Relaxed structures: Ba2PtGa

In Ba2PtGa, every Pt atom was replaced by Co, Pd or Ag. Each began in the structure of Ba2PtGa, and the atoms and the lattice relaxed within its symmetry.

Ba2PtGa (R3m), relaxed in r2SCAN+rVV10:
{"group": "R3m", "cell": {"a": 4.485, "c": 26.113}, "sites": [["Ba", "3a", 0, 0, 0.0016], ["Ba", "3a", 0, 0, 0.1642], ["Ga", "3a", 0, 0, 0.7496], ["Pt", "3a", 0, 0, 0.4162]]}

Ba2PtGa (R3m), relaxed in HSE06:
{"group": "R3m", "cell": {"a": 4.522, "c": 26.483}, "sites": [["Ba", "3a", 0, 0, 0.0026], ["Ba", "3a", 0, 0, 0.1632], ["Ga", "3a", 0, 0, 0.7496], ["Pt", "3a", 0, 0, 0.4162]]}

Ba2CoGa (R3m), relaxed in PBEsol:
{"group": "R3m", "cell": {"a": 4.243, "c": 25.509}, "sites": [["Ba", "3a", 0, 0, 0.1669], ["Ba", "3a", 0, 0, 0.9991], ["Co", "3a", 0, 0, 0.4159], ["Ga", "3a", 0, 0, 0.7497]]}

Ba2CoGa (R3m), relaxed in r2SCAN+rVV10:
{"group": "R3m", "cell": {"a": 4.253, "c": 26.448}, "sites": [["Ba", "3a", 0, 0, 0.0006], ["Ba", "3a", 0, 0, 0.8334], ["Co", "3a", 0, 0, 0.584], ["Ga", "3a", 0, 0, 0.2503]]}

Ba2CoGa (R3m), relaxed in HSE06:
{"group": "R3m", "cell": {"a": 4.312, "c": 26.614}, "sites": [["Ba", "3a", 0, 0, 0.8355], ["Ba", "3a", 0, 0, 0.9982], ["Co", "3a", 0, 0, 0.5844], ["Ga", "3a", 0, 0, 0.2504]]}

Ba2PdGa (R3m), relaxed in PBEsol:
{"group": "R3m", "cell": {"a": 4.498, "c": 25.048}, "sites": [["Ba", "3a", 0, 0, 0.8342], ["Ba", "3a", 0, 0, 0.9999], ["Ga", "3a", 0, 0, 0.2504], ["Pd", "3a", 0, 0, 0.5838]]}

Ba2PdGa (R3m), relaxed in r2SCAN+rVV10:
{"group": "R3m", "cell": {"a": 4.498, "c": 26.046}, "sites": [["Ba", "3a", 0, 0, 0.8342], ["Ba", "3a", 0, 0, 0], ["Ga", "3a", 0, 0, 0.2504], ["Pd", "3a", 0, 0, 0.5838]]}

Ba2PdGa (R3m), relaxed in HSE06:
{"group": "R3m", "cell": {"a": 4.583, "c": 26.028}, "sites": [["Ba", "3a", 0, 0, 0.0015], ["Ba", "3a", 0, 0, 0.1644], ["Ga", "3a", 0, 0, 0.7495], ["Pd", "3a", 0, 0, 0.4162]]}

Ba2AgGa (R3m), relaxed in PBEsol:
{"group": "R3m", "cell": {"a": 4.69, "c": 24.577}, "sites": [["Ag", "3a", 0, 0, 0.5837], ["Ba", "3a", 0, 0, 0.8346], ["Ba", "3a", 0, 0, 0.9995], ["Ga", "3a", 0, 0, 0.2506]]}

Ba2AgGa (R3m), relaxed in r2SCAN+rVV10:
{"group": "R3m", "cell": {"a": 4.723, "c": 25.288}, "sites": [["Ag", "3a", 0, 0, 0.5837], ["Ba", "3a", 0, 0, 0.835], ["Ba", "3a", 0, 0, 0.9991], ["Ga", "3a", 0, 0, 0.2506]]}

Ba2AgGa (R3m), relaxed in HSE06:
{"group": "R3m", "cell": {"a": 4.821, "c": 25.352}, "sites": [["Ag", "3a", 0, 0, 0.4163], ["Ba", "3a", 0, 0, 0.0022], ["Ba", "3a", 0, 0, 0.1637], ["Ga", "3a", 0, 0, 0.7494]]}

Ba2CoGa (R3m), held on the lattice of Ba2PtGa, relaxed in r2SCAN:
{"group": "R3m", "cell": {"a": 4.517, "c": 26.549}, "sites": [["Ba", "3a", 0, 0, 0.0047], ["Ba", "3a", 0, 0, 0.1611], ["Co", "3a", 0, 0, 0.4161], ["Ga", "3a", 0, 0, 0.7496]]}

Ba2CoGa (R3m), held on the lattice of Ba2PtGa, relaxed in PBEsol:
{"group": "R3m", "cell": {"a": 4.48, "c": 25.238}, "sites": [["Ba", "3a", 0, 0, 0.0033], ["Ba", "3a", 0, 0, 0.1626], ["Co", "3a", 0, 0, 0.4161], ["Ga", "3a", 0, 0, 0.7496]]}

Ba2CoGa (R3m), held on the lattice of Ba2PtGa, relaxed in r2SCAN+rVV10:
{"group": "R3m", "cell": {"a": 4.485, "c": 26.113}, "sites": [["Ba", "3a", 0, 0, 0.8374], ["Ba", "3a", 0, 0, 0.9967], ["Co", "3a", 0, 0, 0.5839], ["Ga", "3a", 0, 0, 0.2504]]}

Ba2CoGa (R3m), held on the lattice of Ba2PtGa, relaxed in HSE06:
{"group": "R3m", "cell": {"a": 4.522, "c": 26.486}, "sites": [["Ba", "3a", 0, 0, 0.0057], ["Ba", "3a", 0, 0, 0.1606], ["Co", "3a", 0, 0, 0.4157], ["Ga", "3a", 0, 0, 0.7495]]}
